Relaxed structures: Zr5Si3

The amount of Ru in Zr5Si3 was varied, by putting it in place of one Zr atom (8-fold site) in cells of 32 and 16 atoms. In each cell the atoms and the lattice relaxed.

Ru substituting for Zr (8-fold site) in Zr5Si3 (P63/mcm), 5% Ru, relaxed in r2SCAN:
{"group": "P312", "cell": {"a": 7.946, "c": 11.051}, "sites": [["Ru", "1c", "1/3", "2/3", 0], ["Si", "6l", 0.0013, 0.3892, 0.3735], ["Si", "6l", 0.0057, 0.3964, 0.8853], ["Zr", "1d", "1/3", "2/3", 0.5], ["Zr", "1e", "2/3", "1/3", 0], ["Zr", "1f", "2/3", "1/3", 0.5], ["Zr", "2h", "1/3", "2/3", 0.2437], ["Zr", "2i", "2/3", "1/3", 0.2487], ["Zr", "6l", 0.0002, 0.2547, 0.6267], ["Zr", "6l", 0.2528, 0.0023, 0.1242]]}

Ru substituting for Zr (8-fold site) in Zr5Si3 (P63/mcm), 5% Ru, relaxed in PBEsol:
{"group": "P312", "cell": {"a": 7.882, "c": 10.936}, "sites": [["Ru", "1c", "1/3", "2/3", 0], ["Si", "6l", 0.001, 0.3902, 0.3736], ["Si", "6l", 0.0059, 0.3974, 0.885], ["Zr", "1d", "1/3", "2/3", 0.5], ["Zr", "1e", "2/3", "1/3", 0], ["Zr", "1f", "2/3", "1/3", 0.5], ["Zr", "2h", "1/3", "2/3", 0.2443], ["Zr", "2i", "2/3", "1/3", 0.2486], ["Zr", "6l", 0.0004, 0.2537, 0.6267], ["Zr", "6l", 0.2517, 0.0022, 0.1243]]}

Ru substituting for Zr (8-fold site) in Zr5Si3 (P63/mcm), 5% Ru, relaxed in r2SCAN+SOC:
{"group": "P312", "cell": {"a": 7.945, "c": 11.052}, "sites": [["Ru", "1c", "1/3", "2/3", 0], ["Si", "6l", 0.0014, 0.3893, 0.3736], ["Si", "6l", 0.0058, 0.3966, 0.8853], ["Zr", "1d", "1/3", "2/3", 0.5], ["Zr", "1e", "2/3", "1/3", 0], ["Zr", "1f", "2/3", "1/3", 0.5], ["Zr", "2h", "1/3", "2/3", 0.2438], ["Zr", "2i", "2/3", "1/3", 0.2486], ["Zr", "6l", 0.0001, 0.2548, 0.6268], ["Zr", "6l", 0.2528, 0.0023, 0.1243]]}

Ru substituting for Zr (8-fold site) in Zr5Si3 (P63/mcm), 5% Ru, relaxed in HISS:
{"group": "P312", "cell": {"a": 7.902, "c": 11.008}, "sites": [["Ru", "1c", "1/3", "2/3", 0], ["Si", "6l", 0.0016, 0.39, 0.3734], ["Si", "6l", 0.0057, 0.3966, 0.8852], ["Zr", "1d", "1/3", "2/3", 0.5], ["Zr", "1e", "2/3", "1/3", 0], ["Zr", "1f", "2/3", "1/3", 0.5], ["Zr", "2h", "1/3", "2/3", 0.2428], ["Zr", "2i", "2/3", "1/3", 0.2487], ["Zr", "6l", 0.2527, 0.003, 0.1241], ["Zr", "6l", 0.2544, 0.0001, 0.6264]]}

Ru substituting for Zr (8-fold site) in Zr5Si3 (P63/mcm), 5% Ru, relaxed in HSE06:
{"group": "P312", "cell": {"a": 7.917, "c": 11.016}, "sites": [["Ru", "1c", "1/3", "2/3", 0], ["Si", "6l", 0.0015, 0.3898, 0.3734], ["Si", "6l", 0.0058, 0.3966, 0.8854], ["Zr", "1d", "1/3", "2/3", 0.5], ["Zr", "1e", "2/3", "1/3", 0], ["Zr", "1f", "2/3", "1/3", 0.5], ["Zr", "2h", "1/3", "2/3", 0.2432], ["Zr", "2i", "2/3", "1/3", 0.2487], ["Zr", "6l", 0.2528, 0.0029, 0.1242], ["Zr", "6l", 0.2545, 0.0001, 0.6265]]}

Ru substituting for Zr (8-fold site) in Zr5Si3 (P63/mcm), 10% Ru, relaxed in r2SCAN:
{"group": "P312", "cell": {"a": 7.91, "c": 5.448}, "sites": [["Ru", "1e", "2/3", "1/3", 0], ["Si", "6l", 0.3962, 0.0065, 0.2316], ["Zr", "1c", "1/3", "2/3", 0], ["Zr", "1d", "1/3", "2/3", 0.5], ["Zr", "1f", "2/3", "1/3", 0.5], ["Zr", "6l", 0.0015, 0.253, 0.747]]}

Ru substituting for Zr (8-fold site) in Zr5Si3 (P63/mcm), 10% Ru, relaxed in PBEsol:
{"group": "P312", "cell": {"a": 7.848, "c": 5.396}, "sites": [["Ru", "1a", 0, 0, 0], ["Si", "6l", 0.3268, 0.0573, 0.2317], ["Zr", "1b", 0, 0, 0.5], ["Zr", "1e", "2/3", "1/3", 0], ["Zr", "1f", "2/3", "1/3", 0.5], ["Zr", "6l", 0.0814, 0.4161, 0.7465]]}

Ru substituting for Zr (8-fold site) in Zr5Si3 (P63/mcm), 10% Ru, relaxed in r2SCAN+SOC:
{"group": "P312", "cell": {"a": 7.91, "c": 5.449}, "sites": [["Ru", "1a", 0, 0, 0], ["Si", "6l", 0.3268, 0.0563, 0.2317], ["Zr", "1b", 0, 0, 0.5], ["Zr", "1e", "2/3", "1/3", 0], ["Zr", "1f", "2/3", "1/3", 0.5], ["Zr", "6l", 0.0802, 0.4152, 0.7469]]}

Ru substituting for Zr (8-fold site) in Zr5Si3 (P63/mcm), 10% Ru, relaxed in HISS:
{"group": "P312", "cell": {"a": 7.866, "c": 5.423}, "sites": [["Ru", "1e", "2/3", "1/3", 0], ["Si", "6l", 0.396, 0.0063, 0.2321], ["Zr", "1c", "1/3", "2/3", 0], ["Zr", "1d", "1/3", "2/3", 0.5], ["Zr", "1f", "2/3", "1/3", 0.5], ["Zr", "6l", 0.002, 0.2531, 0.7474]]}

Ru substituting for Zr (8-fold site) in Zr5Si3 (P63/mcm), 10% Ru, relaxed in HSE06:
{"group": "P312", "cell": {"a": 7.881, "c": 5.429}, "sites": [["Ru", "1e", "2/3", "1/3", 0], ["Si", "6l", 0.396, 0.0064, 0.2317], ["Zr", "1c", "1/3", "2/3", 0], ["Zr", "1d", "1/3", "2/3", 0.5], ["Zr", "1f", "2/3", "1/3", 0.5], ["Zr", "6l", 0.0019, 0.2533, 0.7471]]}
